Crystal record: Nb3TeSe (Fmm2)

This crystal was derived from Nb3Te2 (I4/mmm) by replacing 50% of the Te by Se in an ordered pattern.

Method
VASP relaxed the cell in r2SCAN+D3(BJ), with PBE PAW potentials (Se, Nb_sv, Te), a 450 eV cutoff, Gaussian smearing of 0.1 eV. A copy was also relaxed with rev-vdW-DF2 (VASP).

Computing times, on virtual CPUs of a shared Intel Xeon server
Method | k-points | One run
r2SCAN+D3(BJ) (VASP) | 7×7×7 | not given
r2SCAN+D3(BJ) (GPAW) | 7×7×7 | 16 min on 8 CPUs
rev-vdW-DF2 (VASP) | 7×7×7 | not given
TM (VASP) | 7×7×7 | not given
One run is the wall time to compute the 15-atom cell from scratch, at fixed geometry with those k-points, plus any analysis of its bands, orbitals and charges, which differs between methods.

The density of states is a broadened average over interpolated bands, and can be 20% or more from the value at the Fermi level itself. The k-mesh alone can make changes of about 3% in the density of states, so its trend here is hardly resolved. A review of the runs doubts the density of states, as the average over energy may be far from the value at the Fermi level itself, and can even change the other way.

Structure
The crystal is orthorhombic (Fmm2). Its primitive cell in POSCAR format:
Nb3TeSe
1.0
4.8581 0 0
2.4291 0 7.3104
-2.4291 -8.8095 0
Nb Se Te
9 3 3
Direct
0.0036 0 0.0072
0.3324 0.3336 0.9983
0.666 0.6664 0.9983
0.5899 0 0.1798
0.9201 0.3373 0.1775
0.2574 0.6627 0.1775
0.7483 0.3295 0.826
0.0777 0.6705 0.826
0.4147 0 0.8293
0.8482 0 0.6964
0.4883 0.3339 0.3105
0.8222 0.6661 0.3105
0.163 0.3318 0.6579
0.4949 0.6682 0.6579
0.1734 0 0.3469

Properties
Property | Method and value
Formation energy (eV/atom) | r2SCAN+D3(BJ) gives −0.562, rev-vdW-DF2 gives −0.480
Volume per atom (Å³) | r2SCAN+D3(BJ) gives 20.86, rev-vdW-DF2 gives 21.01
Density of states within 0.4 eV of E_F (states/eV per atom) | r2SCAN+D3(BJ) gives 0.52, rev-vdW-DF2 gives 0.56

It has no band gap in r2SCAN+D3(BJ), and the states at the Fermi level are mainly Nb d.

Stability
Its r2SCAN+D3(BJ) energy of mixing from Nb3Te2 and Nb3Se2 in the I4/mmm structure is +5 meV/atom.